Crystal record: B5P3As2 (R3m)

The starting structure is that of BP (F-43m), with 2/5 of the P replaced by As in one ordered arrangement.

We optimised the atoms and lattice with plane-wave PBEsol in VASP, keeping the symmetry. We then ran the hybrid HSE06 (VASP) on the result. For comparison we relaxed it with the machine-learned potential PET-OMAD-S.

Computing times, on virtual CPUs of a shared AMD EPYC server
Method | k-points | One run
PBEsol (VASP) | 8×8×8 | 2 min on 1 CPU
MS2 (VASP) | 8×8×8 | 6.2 min on 1 CPU
HSE06 (VASP) | 5×5×5 | 5.9 min on 16 CPUs
PET-OMAD-S | n/a | under 1 s on 1 CPU
One run is the wall time to compute the 10-atom cell from scratch, at fixed geometry with those k-points, plus any analysis of its bands, orbitals and charges, which differs between methods.

The formation energy's elemental references include orthorhombic P.

data_B5P3As2
_symmetry_space_group_name_H-M 'R3m'
_symmetry_Int_Tables_number 160
_cell_length_a 3.27
_cell_length_b 3.27
_cell_length_c 40.063
_cell_angle_alpha 90
_cell_angle_beta 90
_cell_angle_gamma 120
loop_
_atom_site_label
_atom_site_fract_x
_atom_site_fract_y
_atom_site_fract_z
B1 0 0 0.9987
B2 0 0 0.6012
B3 0 0 0.1978
B4 0 0 0.8
B5 0 0 0.4021
P1 0 0 0.9502
P2 0 0 0.1493
P3 0 0 0.7511
As1 0 0 0.5493
As2 0 0 0.3502

At 0 K, PBEsol finds no imaginary vibration at the zone centre.

Property | PBEsol | HSE06 | PET-OMAD-S
Band gap (eV) | 0.94 | 1.75 | n/a
Formation energy (eV/atom) | −0.252 | n/a | −0.254
Volume per atom (Å³) | 12.37 | n/a | 12.37
Mean static permittivity | 9.7 | n/a | n/a
Bulk modulus (GPa) | 157 | n/a | 148

In PBEsol the gap is indirect; the valence edge is mainly B p and As p.